Relaxed structures: BaMn2Bi2

Films of BaMn2Bi2 with (101) faces were cut to different thicknesses. Each has the bulk's composition, and bare surfaces. The in-plane lattice was held at the bulk's, and all atoms relaxed.

BaMn2Bi2 (I4/mmm), spin-polarized, not the ground state, relaxed in PBEsol:
{"group": "I4/mmm", "cell": {"a": 4.536, "c": 13.235}, "sites": [["Ba", "2a", 0, 0, 0], ["Bi", "4e", 0, 0, 0.3688], ["Mn", "4d", 0, 0.5, 0.25]]}

BaMn2Bi2 (I4/mmm), spin-polarized, not the ground state, relaxed in r2SCAN (doubtful: it relaxed to a cell whose proportions differ from the given one's by over 8%):
{"group": "I4/mmm", "cell": {"a": 4.578, "c": 14.59}, "sites": [["Ba", "2a", 0, 0, 0], ["Bi", "4e", 0, 0, 0.3702], ["Mn", "4d", 0, 0.5, 0.25]]}

The (101) surface of BaMn2Bi2 (I4/mmm), 4.3 Å film, spin-polarized, not the ground state, relaxed in PBEsol:
5
Lattice="4.5357 0 0 -2.2678 6.996 0 0 0 16.1608" pbc="T T F"
Bi 0 6.196 6.475
Mn 2.268 5.016 7.278
Ba 0 1.467 8.08
Mn 0 4.914 8.883
Bi 2.268 3.734 9.685

The (101) surface of BaMn2Bi2 (I4/mmm), 4.3 Å film, spin-polarized, not the ground state, relaxed in r2SCAN:
5
Lattice="4.5781 0 0 -2.2891 7.6427 0 0 0 16.1608" pbc="T T F"
Bi 0 6.97 6.632
Mn 2.289 5.439 7.157
Ba 0 1.603 8.08
Mn 0 5.409 9.004
Bi 2.289 3.878 9.528

The (101) surface of BaMn2Bi2 (I4/mmm), 8.6 Å film, spin-polarized, not the ground state, relaxed in PBEsol:
10
Lattice="4.5357 0 0 -2.2678 6.996 0 0 0 20.4467" pbc="T T F"
Bi 0 6.063 6.464
Mn 2.268 5.107 7.439
Ba 0 1.507 7.983
Mn 0 5.327 9.168
Bi 2.268 3.785 9.75
Bi 2.268 0.616 10.697
Mn 2.268 6.07 11.278
Ba 0 2.895 12.464
Mn 0 6.29 13.007
Bi 2.268 5.334 13.983

The (101) surface of BaMn2Bi2 (I4/mmm), 8.6 Å film, spin-polarized, not the ground state, relaxed in r2SCAN (doubtful):
10
Lattice="4.5781 0 0 -2.2891 7.6427 0 0 0 20.4467" pbc="T T F"
Bi 0 7.163 6.364
Mn 2.289 5.724 6.995
Ba 0 1.574 8.255
Mn 0 6.059 9.045
Bi 2.289 4.239 9.413
Bi 2.289 0.569 11.034
Mn 2.289 6.392 11.402
Ba 0 3.234 12.191
Mn 0 6.726 13.452
Bi 2.289 5.288 14.082

The (101) surface of BaMn2Bi2 (I4/mmm), 12.9 Å film, spin-polarized, not the ground state, relaxed in PBEsol:
15
Lattice="4.5357 0 0 -2.2678 6.996 0 0 0 24.7327" pbc="T T F"
Bi 0 5.943 6.707
Mn 2.268 5.316 7.949
Ba 0 1.485 7.952
Mn 0 5.231 9.342
Bi 2.268 3.4 9.744
Mn 2.268 5.953 10.535
Bi 2.268 0.235 11.225
Ba 0 2.934 12.366
Bi 2.268 5.634 13.508
Mn 0 6.911 14.198
Bi 2.268 2.468 14.989
Mn 0 0.637 15.391
Mn 2.268 0.552 16.784
Ba 0 4.384 16.781
Bi 2.268 6.921 18.026
